Relaxed structures: Ga3GeCN3

Hydrostatic pressure was applied to Ga3GeCN3. The atoms and the lattice relaxed at each pressure.

Ga3GeCN3 (Pm), relaxed in BEEF-vdW (VASP):
{"group": "Pm", "cell": {"a": 5.29, "b": 3.237, "c": 5.607, "beta": 90.11}, "sites": [["C", "1a", 0.1233, 0, 0.3386], ["Ga", "1a", 0.5036, 0, 0.3301], ["Ga", "1a", 0.9996, 0, 0.9995], ["Ga", "1b", 0.501, 0.5, 0.8294], ["Ge", "1b", 0.0047, 0.5, 0.496], ["N", "1a", 0.6228, 0, 0.9936], ["N", "1b", 0.121, 0.5, 0.8223], ["N", "1b", 0.6388, 0.5, 0.4995]]}

Ga3GeCN3 (Pm), at 1.5 GPa, relaxed in r2SCAN (our DFT code):
{"group": "Pm", "cell": {"a": 5.202, "b": 3.187, "c": 5.517, "beta": 90.13}, "sites": [["C", "1a", 0.1233, 0, 0.3383], ["Ga", "1a", 0.5044, 0, 0.3302], ["Ga", "1a", 0.9998, 0, 0.9987], ["Ga", "1b", 0.5006, 0.5, 0.8297], ["Ge", "1b", 0.0046, 0.5, 0.4961], ["N", "1a", 0.6228, 0, 0.9935], ["N", "1b", 0.1209, 0.5, 0.8226], ["N", "1b", 0.6384, 0.5, 0.4999]]}

Ga3GeCN3 (Pm), at 1.5 GPa, relaxed in PBEsol (our DFT code):
{"group": "Pm", "cell": {"a": 5.202, "b": 3.186, "c": 5.515, "beta": 90.12}, "sites": [["C", "1a", 0.1236, 0, 0.3379], ["Ga", "1a", 0.5042, 0, 0.3302], ["Ga", "1a", 0.9998, 0, 0.9987], ["Ga", "1b", 0.5005, 0.5, 0.8297], ["Ge", "1b", 0.0047, 0.5, 0.4959], ["N", "1a", 0.623, 0, 0.9935], ["N", "1b", 0.1211, 0.5, 0.8231], ["N", "1b", 0.6379, 0.5, 0.4998]]}

Ga3GeCN3 (Pm), at 1.5 GPa, relaxed in BEEF-vdW (VASP):
{"group": "Pm", "cell": {"a": 5.275, "b": 3.227, "c": 5.59, "beta": 90.11}, "sites": [["C", "1a", 0.1234, 0, 0.3385], ["Ga", "1a", 0.5037, 0, 0.3301], ["Ga", "1a", 0.9996, 0, 0.9994], ["Ga", "1b", 0.5008, 0.5, 0.8295], ["Ge", "1b", 0.0047, 0.5, 0.4959], ["N", "1a", 0.6228, 0, 0.9936], ["N", "1b", 0.121, 0.5, 0.8223], ["N", "1b", 0.6388, 0.5, 0.4996]]}

Ga3GeCN3 (Pm), at 1.5 GPa, relaxed in r2SCAN+D3(BJ)-ATM (our DFT code):
{"group": "Pm", "cell": {"a": 5.191, "b": 3.18, "c": 5.506, "beta": 90.13}, "sites": [["C", "1a", 0.1233, 0, 0.3382], ["Ga", "1a", 0.5044, 0, 0.3302], ["Ga", "1a", 0.9998, 0, 0.9987], ["Ga", "1b", 0.5006, 0.5, 0.8297], ["Ge", "1b", 0.0046, 0.5, 0.496], ["N", "1a", 0.6229, 0, 0.9935], ["N", "1b", 0.121, 0.5, 0.8227], ["N", "1b", 0.6383, 0.5, 0.4999]]}

Ga3GeCN3 (Pm), at 3 GPa, relaxed in r2SCAN (our DFT code):
{"group": "Pm", "cell": {"a": 5.19, "b": 3.179, "c": 5.503, "beta": 90.13}, "sites": [["C", "1a", 0.1234, 0, 0.3382], ["Ga", "1a", 0.5044, 0, 0.3302], ["Ga", "1a", 0.9998, 0, 0.9987], ["Ga", "1b", 0.5005, 0.5, 0.8297], ["Ge", "1b", 0.0046, 0.5, 0.496], ["N", "1a", 0.6229, 0, 0.9935], ["N", "1b", 0.121, 0.5, 0.8227], ["N", "1b", 0.6383, 0.5, 0.4999]]}

Ga3GeCN3 (Pm), at 3 GPa, relaxed in PBEsol (our DFT code):
{"group": "Pm", "cell": {"a": 5.189, "b": 3.178, "c": 5.501, "beta": 90.13}, "sites": [["C", "1a", 0.1236, 0, 0.3379], ["Ga", "1a", 0.5042, 0, 0.3302], ["Ga", "1a", 0.9998, 0, 0.9988], ["Ga", "1b", 0.5004, 0.5, 0.8297], ["Ge", "1b", 0.0048, 0.5, 0.4959], ["N", "1a", 0.623, 0, 0.9935], ["N", "1b", 0.1211, 0.5, 0.8232], ["N", "1b", 0.6379, 0.5, 0.4998]]}

Ga3GeCN3 (Pm), at 3 GPa, relaxed in BEEF-vdW (VASP):
{"group": "Pm", "cell": {"a": 5.259, "b": 3.218, "c": 5.574, "beta": 90.11}, "sites": [["C", "1a", 0.1234, 0, 0.3384], ["Ga", "1a", 0.5037, 0, 0.3302], ["Ga", "1a", 0.9996, 0, 0.9994], ["Ga", "1b", 0.5007, 0.5, 0.8295], ["Ge", "1b", 0.0048, 0.5, 0.4958], ["N", "1a", 0.6229, 0, 0.9937], ["N", "1b", 0.121, 0.5, 0.8224], ["N", "1b", 0.6387, 0.5, 0.4996]]}

Ga3GeCN3 (Pm), at 3 GPa, relaxed in r2SCAN+D3(BJ)-ATM (our DFT code):
{"group": "Pm", "cell": {"a": 5.179, "b": 3.172, "c": 5.492, "beta": 90.13}, "sites": [["C", "1a", 0.1234, 0, 0.3382], ["Ga", "1a", 0.5044, 0, 0.3302], ["Ga", "1a", 0.9998, 0, 0.9987], ["Ga", "1b", 0.5005, 0.5, 0.8297], ["Ge", "1b", 0.0046, 0.5, 0.496], ["N", "1a", 0.6229, 0, 0.9935], ["N", "1b", 0.121, 0.5, 0.8227], ["N", "1b", 0.6383, 0.5, 0.4999]]}

Ga3GeCN3 (Pm), at 4.5 GPa, relaxed in r2SCAN (our DFT code):
{"group": "Pm", "cell": {"a": 5.177, "b": 3.171, "c": 5.49, "beta": 90.13}, "sites": [["C", "1a", 0.1234, 0, 0.3382], ["Ga", "1a", 0.5044, 0, 0.3302], ["Ga", "1a", 0.9998, 0, 0.9987], ["Ga", "1b", 0.5004, 0.5, 0.8297], ["Ge", "1b", 0.0046, 0.5, 0.496], ["N", "1a", 0.6229, 0, 0.9935], ["N", "1b", 0.121, 0.5, 0.8227], ["N", "1b", 0.6383, 0.5, 0.4999]]}

Ga3GeCN3 (Pm), at 4.5 GPa, relaxed in PBEsol (our DFT code):
{"group": "Pm", "cell": {"a": 5.176, "b": 3.17, "c": 5.487, "beta": 90.13}, "sites": [["C", "1a", 0.1237, 0, 0.3379], ["Ga", "1a", 0.5042, 0, 0.3301], ["Ga", "1a", 0.9998, 0, 0.9988], ["Ga", "1b", 0.5003, 0.5, 0.8297], ["Ge", "1b", 0.0048, 0.5, 0.4958], ["N", "1a", 0.6231, 0, 0.9935], ["N", "1b", 0.1211, 0.5, 0.8232], ["N", "1b", 0.6378, 0.5, 0.4998]]}

Ga3GeCN3 (Pm), at 4.5 GPa, relaxed in BEEF-vdW (VASP):
{"group": "Pm", "cell": {"a": 5.245, "b": 3.209, "c": 5.558, "beta": 90.11}, "sites": [["C", "1a", 0.1235, 0, 0.3384], ["Ga", "1a", 0.5038, 0, 0.3302], ["Ga", "1a", 0.9996, 0, 0.9994], ["Ga", "1b", 0.5006, 0.5, 0.8296], ["Ge", "1b", 0.0048, 0.5, 0.4956], ["N", "1a", 0.6229, 0, 0.9937], ["N", "1b", 0.121, 0.5, 0.8224], ["N", "1b", 0.6387, 0.5, 0.4996]]}

Ga3GeCN3 (Pm), at 4.5 GPa, relaxed in r2SCAN+D3(BJ)-ATM (our DFT code):
{"group": "Pm", "cell": {"a": 5.167, "b": 3.165, "c": 5.479, "beta": 90.13}, "sites": [["C", "1a", 0.1235, 0, 0.3382], ["Ga", "1a", 0.5044, 0, 0.3302], ["Ga", "1a", 0.9999, 0, 0.9987], ["Ga", "1b", 0.5004, 0.5, 0.8297], ["Ge", "1b", 0.0046, 0.5, 0.496], ["N", "1a", 0.623, 0, 0.9935], ["N", "1b", 0.121, 0.5, 0.8228], ["N", "1b", 0.6382, 0.5, 0.4999]]}
